Tetragonal MnPdNi2 from first principles

MnPdNi2 was modelled from MnFeNi2 (I-4m2; itself made from Ni3Fe by substitution) by replacing Fe by Pd.

Structure relaxed by PBEsol in the program VASP. Relaxed separately: the machine-learned potential MACE-MPA-0.

Computing times, on virtual CPUs of a shared server
Method | k-points | One run
PBEsol (VASP) | 15×15×15 | 2.3 min on 4 CPUs
MACE-MPA-0 | n/a | under 1 s on 1 CPU
One run is the wall time to compute the 4-atom cell from scratch, at fixed geometry with those k-points, plus any analysis of its bands, orbitals and charges, which differs between methods.

The density of states is a broadened average over interpolated bands, and can be 20% or more from the value at the Fermi level itself. The orbitals' densities at the program's own Fermi level add up to more than the PBEsol density of states. Two such values in three are over 10% too low, and some by half. The formation energy's elemental references include antiferromagnetic fcc Mn. Bulk MnPdNi2 (MnPdNi2) was computed with parallel spins. At its relaxed geometry under PBEsol, one antiparallel start ends about 20 meV per magnetic atom lower, so the moment, gap and stability given are not the ground state's.

The crystal is tetragonal (I-4m2). Its primitive cell in extended XYZ format, in Å:
4
Lattice="-1.8208 3.6408 -1.8208 1.8208 3.6408 1.8208 1.8208 -3.6408 -1.8208" pbc="T T T"
Mn 1.821 1.82 0
Pd 0 0 0
Ni 0 3.641 0
Ni 0 1.82 -1.821

Property | PBEsol | MACE-MPA-0
Formation energy (eV/atom) | −0.028 | −0.085
Spin moment per atom (μB) | 1.19 | n/a
Volume per atom (Å³) | 12.07 | 12.78
Bulk modulus (GPa) | n/a | 158
Density of states within 0.4 eV of E_F (states/eV per atom) | 1.25 | n/a

It has no band gap in PBEsol, and the states at the Fermi level are mainly Ni d and Mn d.

At 0 K, MACE-MPA-0 finds no imaginary vibration in a supercell of 32 atoms.